Computed properties of Sn9Ge3Si8 (C2)

This crystal was derived from Ge3Si2 (Imm2; itself made from Ge by substitution) by replacing 75% of the Ge by Sn in an ordered pattern.

Method
Structure relaxed by r2SCAN in the program VASP. Also run on that structure: the hybrid HSE06 (VASP). Relaxed separately: the machine-learned potential PET-OMat-S.

Computing times, on virtual CPUs of a shared Intel Xeon server
Method | k-points | One run
r2SCAN (VASP) | 5×5×5 | 13 min on 16 CPUs
HSE06 (VASP) | 3×3×3 | 88 min on 16 CPUs
PET-OMat-S | n/a | under 1 s on 1 CPU
One run is the wall time to compute the 20-atom cell from scratch, at fixed geometry with those k-points, plus any analysis of its bands, orbitals and charges, which differs between methods.

Structure
The crystal is monoclinic, C2 (No. 5), with a = 5.975 Å, b = 30.022 Å, c = 5.975 Å, β = 90.2°. Its sites are Si 4c (0.249, 0.2455, 0.252), 4c (0.237, 0.4506, 0.263), 2b (0, 0.1029, 1/2), 2a (0, 0.6027, 0), 2b (0, 0.7033, 1/2), 2a (0, 0.2046, 0); Sn 2b (0, 0.2970, 1/2), 2a (0, 0.7951, 0), 2b (0, 0.9000, 1/2), 2a (0, 0.4001, 0), 2a (0, 0.9963, 0), 4c (0.258, 0.0529, 0.259), 4c (0.252, 0.6533, 0.247); Ge 4c (0.247, 0.8481, 0.246), 2b (0, 0.4972, 1/2).

Properties
Band gap (eV): r2SCAN gives 0.07, HSE06 gives 0.40
Formation energy (eV/atom): r2SCAN gives 0.127, PET-OMat-S gives 0.128
Volume per atom (Å³): r2SCAN gives 26.79, PET-OMat-S gives 27.62
Bulk modulus (GPa): PET-OMat-S gives 52

The r2SCAN gap is so narrow that the bands may be crossed or inverted.

Stability
At 0 K, PET-OMat-S finds no imaginary vibration in a supercell of 80 atoms. In r2SCAN it is unstable against its elements.